Relaxed structures: Y2Pt3Cu

In Y2Pt3Cu, one Y atom in 12 was replaced by Zr, La or Ta. All runs used one cell of 36 atoms, in which the atoms and the lattice relaxed.

Y2Pt3Cu (P63/mmc), relaxed in PBEsol:
{"group": "P6_3/mmc", "cell": {"a": 5.441, "c": 8.268}, "sites": [["Cu", "2a", 0, 0, 0], ["Pt", "6h", 0.1666, 0.3332, 0.25], ["Y", "4f", "1/3", "2/3", 0.5594]]}

Y2Pt3Cu (P63/mmc), relaxed in HSE06:
{"group": "P6_3/mmc", "cell": {"a": 5.501, "c": 8.288}, "sites": [["Cu", "2a", 0, 0, 0], ["Pt", "6h", 0.1666, 0.3332, 0.25], ["Y", "4f", "1/3", "2/3", 0.5575]]}

Y2Pt3Cu (P63/mmc), relaxed in HSEsol:
{"group": "P6_3/mmc", "cell": {"a": 5.451, "c": 8.216}, "sites": [["Cu", "2a", 0, 0, 0], ["Pt", "6h", 0.1665, 0.333, 0.75], ["Y", "4f", "1/3", "2/3", 0.0582]]}

Zr substituting for Y in Y2Pt3Cu (P63/mmc), 1 in 12, relaxed in r2SCAN:
{"group": "R3", "cell": {"a": 9.496, "c": 24.839}, "sites": [["Cu", "9b", 0.0002, 0.6679, 0.6664], ["Cu", "9b", 0.0031, 0.6667, 0.8333], ["Pt", "9b", 0.0002, 0.8332, 0.7504], ["Pt", "9b", 0.0002, 0.8332, 0.0811], ["Pt", "9b", 0.0005, 0.5003, 0.9165], ["Pt", "9b", 0.0031, 0.5018, 0.5841], ["Pt", "9b", 0.1661, 0.6669, 0.0834], ["Pt", "9b", 0.1672, 0.8318, 0.5834], ["Y", "3a", 0, 0, 0.1852], ["Y", "3a", 0, 0, 0.3138], ["Y", "3a", 0, 0, 0.5194], ["Y", "3a", 0, 0, 0.6474], ["Y", "3a", 0, 0, 0.8558], ["Y", "9b", 0.0001, 0.3324, 0.0188], ["Y", "9b", 0.0002, 0.3323, 0.8138], ["Zr", "3a", 0, 0, 0.9852]]}

Zr substituting for Y in Y2Pt3Cu (P63/mmc), 1 in 12, relaxed in PBEsol:
{"group": "R3", "cell": {"a": 9.406, "c": 24.76}, "sites": [["Cu", "9b", 0, 0.6678, 0.6664], ["Cu", "9b", 0.003, 0.6668, 0.8333], ["Pt", "9b", 0.0002, 0.8336, 0.0812], ["Pt", "9b", 0.0004, 0.4999, 0.9165], ["Pt", "9b", 0.0004, 0.8336, 0.7504], ["Pt", "9b", 0.003, 0.5015, 0.5841], ["Pt", "9b", 0.1666, 0.6672, 0.0834], ["Pt", "9b", 0.1675, 0.8321, 0.5835], ["Y", "3a", 0, 0, 0.1856], ["Y", "3a", 0, 0, 0.3133], ["Y", "3a", 0, 0, 0.5198], ["Y", "3a", 0, 0, 0.6469], ["Y", "3a", 0, 0, 0.8558], ["Y", "9b", 0.0001, 0.3325, 0.8133], ["Y", "9b", 0.0001, 0.3324, 0.0193], ["Zr", "3a", 0, 0, 0.9839]]}

Zr substituting for Y in Y2Pt3Cu (P63/mmc), 1 in 12, relaxed in HSE06:
{"group": "R3", "cell": {"a": 9.509, "c": 24.82}, "sites": [["Cu", "9b", 0, 0.6698, 0.1666], ["Cu", "9b", 0.0016, 0.6671, 0.333], ["Pt", "9b", 0.0001, 0.8334, 0.7504], ["Pt", "9b", 0.0002, 0.8335, 0.0809], ["Pt", "9b", 0.0005, 0.4999, 0.9165], ["Pt", "9b", 0.0031, 0.5015, 0.5841], ["Pt", "9b", 0.1663, 0.6667, 0.0834], ["Pt", "9b", 0.1675, 0.832, 0.5835], ["Y", "3a", 0, 0, 0.185], ["Y", "3a", 0, 0, 0.314], ["Y", "3a", 0, 0, 0.5193], ["Y", "3a", 0, 0, 0.6476], ["Y", "3a", 0, 0, 0.8561], ["Y", "9b", 0.0002, 0.3327, 0.0185], ["Y", "9b", 0.0015, 0.3348, 0.4805], ["Zr", "3a", 0, 0, 0.986]]}

Zr substituting for Y in Y2Pt3Cu (P63/mmc), 1 in 12, relaxed in HSEsol:
{"group": "R3", "cell": {"a": 9.421, "c": 24.61}, "sites": [["Cu", "9b", 0.0001, 0.6699, 0.1667], ["Cu", "9b", 0.0006, 0.6683, 0.667], ["Pt", "9b", 0.0003, 0.833, 0.9165], ["Pt", "9b", 0.0022, 0.5014, 0.0831], ["Pt", "9b", 0.1666, 0.6668, 0.2496], ["Pt", "9b", 0.1667, 0.3339, 0.7502], ["Pt", "9b", 0.1667, 0.1666, 0.2524], ["Pt", "9b", 0.1683, 0.8316, 0.0825], ["Y", "3a", 0, 0, 0.0196], ["Y", "3a", 0, 0, 0.1481], ["Y", "3a", 0, 0, 0.4777], ["Y", "3a", 0, 0, 0.686], ["Y", "3a", 0, 0, 0.8138], ["Y", "9b", 0.0006, 0.3338, 0.9812], ["Y", "9b", 0.0012, 0.3345, 0.1863], ["Zr", "3a", 0, 0, 0.3483]]}

La substituting for Y in Y2Pt3Cu (P63/mmc), 1 in 12, relaxed in r2SCAN:
{"group": "R3", "cell": {"a": 9.535, "c": 24.953}, "sites": [["Cu", "9b", 0.0004, 0.6656, 0.0001], ["Cu", "9b", 0.0027, 0.6692, 0.5002], ["La", "3a", 0, 0, 0.9799], ["Pt", "9b", 0, 0.5006, 0.9167], ["Pt", "9b", 0.0005, 0.8331, 0.4166], ["Pt", "9b", 0.0036, 0.5019, 0.2496], ["Pt", "9b", 0.1656, 0.6668, 0.7516], ["Pt", "9b", 0.1664, 0.6671, 0.4165], ["Pt", "9b", 0.1678, 0.8312, 0.9158], ["Y", "3a", 0, 0, 0.1865], ["Y", "3a", 0, 0, 0.3144], ["Y", "3a", 0, 0, 0.519], ["Y", "3a", 0, 0, 0.6475], ["Y", "3a", 0, 0, 0.8518], ["Y", "9b", 0.0001, 0.3354, 0.0194], ["Y", "9b", 0.0001, 0.3335, 0.8138]]}

La substituting for Y in Y2Pt3Cu (P63/mmc), 1 in 12, relaxed in PBEsol:
{"group": "R3", "cell": {"a": 9.441, "c": 24.872}, "sites": [["Cu", "9b", 0.0013, 0.6677, 0.6666], ["Cu", "9b", 0.0023, 0.669, 0.4999], ["La", "3a", 0, 0, 0.3539], ["Pt", "9b", 0.0001, 0.8327, 0.2486], ["Pt", "9b", 0.0004, 0.8335, 0.5834], ["Pt", "9b", 0.0029, 0.5016, 0.7508], ["Pt", "9b", 0.1665, 0.8331, 0.75], ["Pt", "9b", 0.1668, 0.6671, 0.5834], ["Pt", "9b", 0.168, 0.3365, 0.417], ["Y", "3a", 0, 0, 0.0195], ["Y", "3a", 0, 0, 0.1464], ["Y", "3a", 0, 0, 0.4808], ["Y", "3a", 0, 0, 0.6863], ["Y", "3a", 0, 0, 0.8137], ["Y", "9b", 0.0001, 0.3334, 0.8534], ["Y", "9b", 0.0017, 0.3334, 0.6468]]}

La substituting for Y in Y2Pt3Cu (P63/mmc), 1 in 12, relaxed in HSE06:
{"group": "R3", "cell": {"a": 9.544, "c": 24.948}, "sites": [["Cu", "9b", 0.0003, 0.6643, 0.1665], ["Cu", "9b", 0.0008, 0.667, 0.6666], ["La", "3a", 0, 0, 0.3533], ["Pt", "9b", 0.0001, 0.8327, 0.2483], ["Pt", "9b", 0.0003, 0.8333, 0.5835], ["Pt", "9b", 0.003, 0.5016, 0.7508], ["Pt", "9b", 0.1662, 0.8328, 0.75], ["Pt", "9b", 0.1667, 0.6671, 0.5834], ["Pt", "9b", 0.168, 0.3367, 0.4171], ["Y", "3a", 0, 0, 0.0187], ["Y", "3a", 0, 0, 0.1468], ["Y", "3a", 0, 0, 0.4818], ["Y", "3a", 0, 0, 0.6858], ["Y", "3a", 0, 0, 0.8144], ["Y", "9b", 0.0005, 0.3336, 0.8528], ["Y", "9b", 0.0024, 0.3333, 0.6475]]}

La substituting for Y in Y2Pt3Cu (P63/mmc), 1 in 12, relaxed in HSEsol:
{"group": "R3", "cell": {"a": 9.455, "c": 24.733}, "sites": [["Cu", "9b", 0.0001, 0.6643, 0.1665], ["Cu", "9b", 0.0008, 0.667, 0.6666], ["La", "3a", 0, 0, 0.3534], ["Pt", "9b", 0.0002, 0.8327, 0.2483], ["Pt", "9b", 0.0003, 0.8333, 0.5835], ["Pt", "9b", 0.0028, 0.5016, 0.7508], ["Pt", "9b", 0.1662, 0.8328, 0.75], ["Pt", "9b", 0.1666, 0.667, 0.5834], ["Pt", "9b", 0.1681, 0.3367, 0.4171], ["Y", "3a", 0, 0, 0.0189], ["Y", "3a", 0, 0, 0.1466], ["Y", "3a", 0, 0, 0.4814], ["Y", "3a", 0, 0, 0.6859], ["Y", "3a", 0, 0, 0.8141], ["Y", "9b", 0.0003, 0.3335, 0.8531], ["Y", "9b", 0.0021, 0.3334, 0.6473]]}

Ta substituting for Y in Y2Pt3Cu (P63/mmc), 1 in 12, relaxed in r2SCAN:
{"group": "R3", "cell": {"a": 9.483, "c": 24.857}, "sites": [["Cu", "9b", 0.0007, 0.6641, 0.0007], ["Cu", "9b", 0.0046, 0.6675, 0.8337], ["Pt", "9b", 0, 0.8336, 0.5829], ["Pt", "9b", 0.0009, 0.501, 0.0844], ["Pt", "9b", 0.1659, 0.6668, 0.5836], ["Pt", "9b", 0.1666, 0.667, 0.9193], ["Pt", "9b", 0.1667, 0.8327, 0.7499], ["Pt", "9b", 0.1676, 0.8319, 0.0831], ["Ta", "3a", 0, 0, 0.3399], ["Y", "3a", 0, 0, 0.0194], ["Y", "3a", 0, 0, 0.1475], ["Y", "3a", 0, 0, 0.4718], ["Y", "3a", 0, 0, 0.6861], ["Y", "3a", 0, 0, 0.8141], ["Y", "9b", 0, 0.3299, 0.3159], ["Y", "9b", 0.0034, 0.3364, 0.187]]}

Ta substituting for Y in Y2Pt3Cu (P63/mmc), 1 in 12, relaxed in PBEsol:
{"group": "R3", "cell": {"a": 9.393, "c": 24.757}, "sites": [["Cu", "9b", 0.0003, 0.6647, 0.3328], ["Cu", "9b", 0.0005, 0.6714, 0.1664], ["Pt", "9b", 0.0004, 0.8338, 0.0805], ["Pt", "9b", 0.0005, 0.834, 0.7505], ["Pt", "9b", 0.0008, 0.5002, 0.9167], ["Pt", "9b", 0.0033, 0.5016, 0.5839], ["Pt", "9b", 0.1665, 0.6672, 0.0832], ["Pt", "9b", 0.167, 0.8324, 0.5826], ["Ta", "3a", 0, 0, 0.9908], ["Y", "3a", 0, 0, 0.1859], ["Y", "3a", 0, 0, 0.3134], ["Y", "3a", 0, 0, 0.5197], ["Y", "3a", 0, 0, 0.6468], ["Y", "3a", 0, 0, 0.8606], ["Y", "9b", 0, 0.3301, 0.0182], ["Y", "9b", 0.0002, 0.3308, 0.8127]]}

Ta substituting for Y in Y2Pt3Cu (P63/mmc), 1 in 12, relaxed in HSE06:
{"group": "R3", "cell": {"a": 9.494, "c": 24.866}, "sites": [["Cu", "9b", 0.0009, 0.671, 0.1663], ["Cu", "9b", 0.0033, 0.669, 0.6659], ["Pt", "9b", 0.0001, 0.8333, 0.0808], ["Pt", "9b", 0.0003, 0.5001, 0.9168], ["Pt", "9b", 0.0006, 0.8332, 0.4164], ["Pt", "9b", 0.0013, 0.5005, 0.5833], ["Pt", "9b", 0.1664, 0.1657, 0.7503], ["Pt", "9b", 0.1669, 0.8326, 0.5822], ["Ta", "3a", 0, 0, 0.9954], ["Y", "3a", 0, 0, 0.186], ["Y", "3a", 0, 0, 0.3143], ["Y", "3a", 0, 0, 0.5192], ["Y", "3a", 0, 0, 0.6474], ["Y", "3a", 0, 0, 0.8628], ["Y", "9b", 0.0001, 0.3293, 0.8128], ["Y", "9b", 0.003, 0.3363, 0.6836]]}

Ta substituting for Y in Y2Pt3Cu (P63/mmc), 1 in 12, relaxed in HSEsol:
{"group": "R3", "cell": {"a": 9.405, "c": 24.638}, "sites": [["Cu", "9b", 0.0002, 0.6645, 0.0007], ["Cu", "9b", 0.0046, 0.6674, 0.8337], ["Pt", "9b", 0.0003, 0.8338, 0.5829], ["Pt", "9b", 0.0016, 0.5011, 0.0842], ["Pt", "9b", 0.1661, 0.6667, 0.5835], ["Pt", "9b", 0.1667, 0.1666, 0.2528], ["Pt", "9b", 0.1668, 0.3337, 0.7499], ["Pt", "9b", 0.1676, 0.3354, 0.0831], ["Ta", "3a", 0, 0, 0.3398], ["Y", "3a", 0, 0, 0.0194], ["Y", "3a", 0, 0, 0.1473], ["Y", "3a", 0, 0, 0.4717], ["Y", "3a", 0, 0, 0.6862], ["Y", "3a", 0, 0, 0.8138], ["Y", "9b", 0.0001, 0.3308, 0.3159], ["Y", "9b", 0.0035, 0.3367, 0.1872]]}
